Relaxed structures: TiV5Sb2

One point defect at a time was put into TiV5Sb2: Sb-on-Ti antisite; V vacancy (site 1 of 2); Ti-on-V antisite (site 1 of 2). The perfect cell has 32 atoms. Its lattice was held, and the atoms relaxed.

A neutral Sb-on-Ti antisite in TiV5Sb2 (P-4m2), 32-atom cell, relaxed in r2SCAN:
{"group": "I-4m2", "cell": {"a": 9.918, "c": 9.894}, "sites": [["Sb", "2a", 0, 0, 0], ["Sb", "8i", 0, 0.2506, 0.6275], ["Sb", "8i", 0, 0.2625, 0.1344], ["Ti", "2b", 0, 0, 0.5], ["Ti", "4f", 0, 0.5, 0.5032], ["V", "2c", 0, 0.5, 0.25], ["V", "2d", 0, 0.5, 0.75], ["V", "4e", 0, 0, 0.2555], ["V", "16j", 0.1256, 0.2483, 0.3779], ["V", "16j", 0.1256, 0.2494, 0.8779]]}

A neutral Sb-on-Ti antisite in TiV5Sb2 (P-4m2), 32-atom cell, relaxed in PBEsol:
{"group": "I-4m2", "cell": {"a": 9.846, "c": 9.815}, "sites": [["Sb", "2a", 0, 0, 0], ["Sb", "8i", 0, 0.2506, 0.6269], ["Sb", "8i", 0, 0.2623, 0.1341], ["Ti", "2b", 0, 0, 0.5], ["Ti", "4f", 0, 0.5, 0.5035], ["V", "2c", 0, 0.5, 0.25], ["V", "2d", 0, 0.5, 0.75], ["V", "4e", 0, 0, 0.2569], ["V", "16j", 0.1255, 0.2496, 0.8769], ["V", "16j", 0.1258, 0.2486, 0.3773]]}

A neutral V vacancy (site 1 of 2) in TiV5Sb2 (P-4m2), 32-atom cell, relaxed in r2SCAN:
{"group": "I-4m2", "cell": {"a": 9.918, "c": 9.894}, "sites": [["Sb", "8i", 0, 0.2479, 0.3779], ["Sb", "8i", 0, 0.2495, 0.8813], ["Ti", "2c", 0, 0.5, 0.25], ["Ti", "2d", 0, 0.5, 0.75], ["Ti", "4e", 0, 0, 0.2426], ["V", "2b", 0, 0, 0.5], ["V", "4f", 0, 0.5, 0.5007], ["V", "16j", 0.1251, 0.2495, 0.627], ["V", "16j", 0.1283, 0.2552, 0.1301]]}

A neutral V vacancy (site 1 of 2) in TiV5Sb2 (P-4m2), 32-atom cell, relaxed in PBEsol:
{"group": "I-4m2", "cell": {"a": 9.846, "c": 9.815}, "sites": [["Sb", "8i", 0, 0.248, 0.3779], ["Sb", "8i", 0, 0.2489, 0.8813], ["Ti", "2c", 0, 0.5, 0.25], ["Ti", "2d", 0, 0.5, 0.75], ["Ti", "4e", 0, 0, 0.243], ["V", "2b", 0, 0, 0.5], ["V", "4f", 0, 0.5, 0.5011], ["V", "16j", 0.125, 0.2496, 0.6269], ["V", "16j", 0.1279, 0.2549, 0.13]]}

A neutral Ti-on-V antisite (site 1 of 2) in TiV5Sb2 (P-4m2), 32-atom cell, relaxed in r2SCAN:
{"group": "I-4m2", "cell": {"a": 9.918, "c": 9.894}, "sites": [["Sb", "8i", 0, 0.2509, 0.875], ["Sb", "8i", 0, 0.2513, 0.3767], ["Ti", "2a", 0, 0, 0], ["Ti", "2c", 0, 0.5, 0.25], ["Ti", "2d", 0, 0.5, 0.75], ["Ti", "4e", 0, 0, 0.2575], ["V", "2b", 0, 0, 0.5], ["V", "4f", 0, 0.5, 0.5004], ["V", "16j", 0.125, 0.2503, 0.1255], ["V", "16j", 0.1253, 0.25, 0.6244]]}

A neutral Ti-on-V antisite (site 1 of 2) in TiV5Sb2 (P-4m2), 32-atom cell, relaxed in PBEsol:
{"group": "I-4m2", "cell": {"a": 9.846, "c": 9.815}, "sites": [["Sb", "8i", 0, 0.2509, 0.8752], ["Sb", "8i", 0, 0.2513, 0.3768], ["Ti", "2a", 0, 0, 0], ["Ti", "2c", 0, 0.5, 0.25], ["Ti", "2d", 0, 0.5, 0.75], ["Ti", "4e", 0, 0, 0.2572], ["V", "2b", 0, 0, 0.5], ["V", "4f", 0, 0.5, 0.5003], ["V", "16j", 0.125, 0.2503, 0.1255], ["V", "16j", 0.1253, 0.2501, 0.6246]]}
